Orthorhombic PbSrTi2O6 from first principles

This crystal was derived from BaSrTi2O6 (Pmm2; itself made from BaTiO3 by substitution) by rearranging the Sr and Ba atoms into a pattern of space group Amm2, then replacing Ba by Pb.

Method
We optimised the atoms and lattice with plane-wave PBE in Quantum ESPRESSO, keeping the symmetry. We then ran G0W0@PBE (VASP) on the result. For comparison we relaxed it with the machine-learned potential MACE-MPA-0.

Computing times, on virtual CPUs of a shared server
Method | k-points | One run
PBE (Quantum ESPRESSO) | 7×5×5 | 2.9 min on 6 CPUs
TPSS (VASP) | 7×5×5 | not given
HSE06 (VASP) | 4×3×3 | not given
G0W0@PBE (VASP) | 3×2×2 | not given
MACE-MPA-0 | n/a | under 1 s on 1 CPU
One run is the wall time to compute the 10-atom cell from scratch, at fixed geometry with those k-points, plus any analysis of its bands, orbitals and charges, which differs between methods.

The G0W0@PBE k-mesh misses a band edge, which was reached by a step of 0.30 eV along the PBE bands. Spin-orbit coupling is left out of the properties listed below, though the crystal holds Pb.

Structure
The crystal is orthorhombic (Amm2). Its primitive cell in fractional coordinates:
a, b, c = 3.82, 6.039, 6.039 Å; α, β, γ = 78.61°, 90°, 90°
O 0.4857 0.2475 0.7475
O 0.4857 0.7789 0.2789
O 0.9857 0.5066 0.5176
O 0.9857 0.0176 0.0066
O 0.4857 0.7206 0.783
O 0.4857 0.283 0.2206
Ti 0.4857 0.5653 0.5658
Ti 0.4857 0.0658 0.0653
Sr 0.9857 0.5858 0.0858
Pb 0.9857 0.0904 0.5904

Properties
Property | Method and value
Band gap (eV) | PBE gives 2.26, G0W0@PBE gives 3.92
Formation energy (eV/atom) | PBE gives −2.723, MACE-MPA-0 gives −2.888
Volume per atom (Å³) | PBE gives 13.66, MACE-MPA-0 gives 13.97
Bulk modulus (GPa) | MACE-MPA-0 gives 68

In PBE the gap is indirect; the valence edge is mainly O p; the conduction edge is mainly Ti d.

Stability
At 0 K, MACE-MPA-0 finds no imaginary vibration in a supercell of 80 atoms.